Computed properties of VMo3Se6Te2 (P3m1)

VMo3Se6Te2 was modelled from TaMo3Se6Te2 (P3m1; itself made from MoSe2 by substitution) by replacing Ta by V.

Method
Structure relaxed by r2SCAN+D3(BJ) in the program VASP. Relaxed separately: rev-vdW-DF2 (VASP).

Computing times, on virtual CPUs of a shared Intel Xeon server
Method | k-points | One run
r2SCAN+D3(BJ) (VASP) | 11×11×1 | not given
rev-vdW-DF2 (VASP) | 11×11×1 | not given
mBEEF (VASP) | 11×11×1 | not given
HSE06+D3(BJ) (VASP) | 10×10×1 | not given
PBEsol+DMFT (w2dynamics) | 12×12×2 | 24 min on 16 CPUs
One run is the wall time to compute the 12-atom cell from scratch, at fixed geometry with those k-points, plus any analysis of its bands, orbitals and charges, which differs between methods. HSE06+D3(BJ) (VASP) takes its exact exchange from every second k-point along each axis. DMFT's k-points and times are for primitive cells, which can have fewer atoms, and one run covers its bands and all the iterations of its loop.

r2SCAN+D3(BJ) tends to overstate a metal's moments. The density of states is a broadened average over interpolated bands, and can be 20% or more from the value at the Fermi level itself. The spins were started parallel, and another order may lie lower.

Structure
{"space_group": "P3m1 (No. 156)", "abc_angstrom": [3.367, 3.367, 26.415], "angles": [90, 90, 120], "sites": [["Se", "1a", 0, 0, 0.4364], ["Se", "1b", 0.3333, 0.6667, 0.1924], ["Se", "1a", 0, 0, 0.3126], ["Se", "1b", 0.3333, 0.6667, 0.0685], ["Se", "1a", 0, 0, 0.8137], ["Se", "1b", 0.3333, 0.6667, 0.5553], ["Mo", "1b", 0.3333, 0.6667, 0.3745], ["Mo", "1a", 0, 0, 0.1304], ["Mo", "1a", 0, 0, 0.6165], ["Te", "1a", 0, 0, 0.9409], ["Te", "1b", 0.3333, 0.6667, 0.6876], ["V", "1b", 0.3333, 0.6667, 0.8711]]}

Properties
Formation energy (eV/atom): r2SCAN+D3(BJ) gives −0.643, rev-vdW-DF2 gives −0.570
Spin moment per atom (μB): r2SCAN+D3(BJ) gives 0.08, rev-vdW-DF2 gives 0.07
Volume per atom (Å³): r2SCAN+D3(BJ) gives 21.61, rev-vdW-DF2 gives 21.53
Density of states within 0.4 eV of E_F (states/eV per atom): r2SCAN+D3(BJ) gives 0.12, rev-vdW-DF2 gives 0.25

It has no band gap in r2SCAN+D3(BJ), and the states at the Fermi level are mainly V d and Mo d. Dynamical mean-field theory (PBEsol+DMFT in w2dynamics; U = 3.2 eV and J = 0.53 eV on Mo d; U = 4.9 eV and J = 0.64 eV on V d; a static U of 3 eV on Se p and 2 eV on Te p) describes the paramagnet at 600 K. Such results depend on U and J, and some true Mott insulators stay metals. The paramagnet is a metal whose quasiparticles are damped, so its mass enhancement is rough. It has a mass enhancement of 1.6 and no large unscreened d moment.